Relaxed structures: Pd3Fe

One point defect at a time was put into Pd3Fe: Fe vacancy; Pd vacancy; Fe-on-Pd antisite. The perfect cell has 32 atoms. Its lattice was held, and the atoms relaxed.

A neutral Pd vacancy in Pd3Fe (Pm-3m), 32-atom cell, spin-polarized, relaxed in PBEsol:
{"group": "P4/mmm", "cell": {"a": 7.653, "c": 7.653}, "sites": [["Fe", "4j", 0.2482, 0.2482, 0], ["Fe", "4k", 0.2492, 0.2492, 0.5], ["Pd", "1b", 0, 0, 0.5], ["Pd", "1c", 0.5, 0.5, 0], ["Pd", "1d", 0.5, 0.5, 0.5], ["Pd", "2e", 0, 0.5, 0.5], ["Pd", "2f", 0, 0.5, 0], ["Pd", "8s", 0, 0.246, 0.2421], ["Pd", "8t", 0.249, 0.5, 0.2504]]}
